Computed properties of HfV3Al2C2 (P3m1)

HfV3Al2C2 was derived from HfMo3Al2C2 (P3m1; itself made from TiCr3Al2C2 by substitution) by replacing Mo by V.

The geometry is from PBEsol (GPAW, 550 eV cutoff) under symmetry constraints. Values from the machine-learned potential SevenNet-0 and LDA (VASP) follow a separate relaxation.

Computing times, on virtual CPUs of a shared server
Method | k-points | One run
PBEsol (GPAW) | 14×14×3 | 2 min on 6 CPUs
LDA (VASP) | 14×14×3 | not given
r2SCAN (VASP) | 14×14×3 | not given
SevenNet-0 | n/a | under 1 s on 1 CPU
One run is the wall time to compute the 8-atom cell from scratch, at fixed geometry with those k-points, plus any analysis of its bands, orbitals and charges, which differs between methods.

The density of states is a broadened average over interpolated bands, and can be 20% or more from the value at the Fermi level itself. The formation energy's elemental references include diamond-cubic C.

The crystal is trigonal, P3m1 (No. 156), with a = 2.979 Å, c = 13.418 Å. Its sites are C 1c (2/3, 1/3, 0.4817), 1c (2/3, 1/3, 0.0054); Al 1b (1/3, 2/3, 0.2445), 1a (0, 0, 0.7671); V 1a (0, 0, 0.4033), 1a (0, 0, 0.0859), 1b (1/3, 2/3, 0.9257); Hf 1b (1/3, 2/3, 0.5864).

Property | Method and value
Formation energy (eV/atom) | PBEsol gives −0.536, SevenNet-0 gives −0.555, LDA gives −0.553
Volume per atom (Å³) | PBEsol gives 12.89, SevenNet-0 gives 13.26, LDA gives 12.55
Bulk modulus (GPa) | SevenNet-0 gives 140
Density of states at E_F (states/eV per atom) | PBEsol gives 0.51, LDA gives 0.50

It has no band gap in PBEsol, and the states at the Fermi level are mainly V d.

At 0 K, SevenNet-0 finds no imaginary vibration in a supercell of 32 atoms.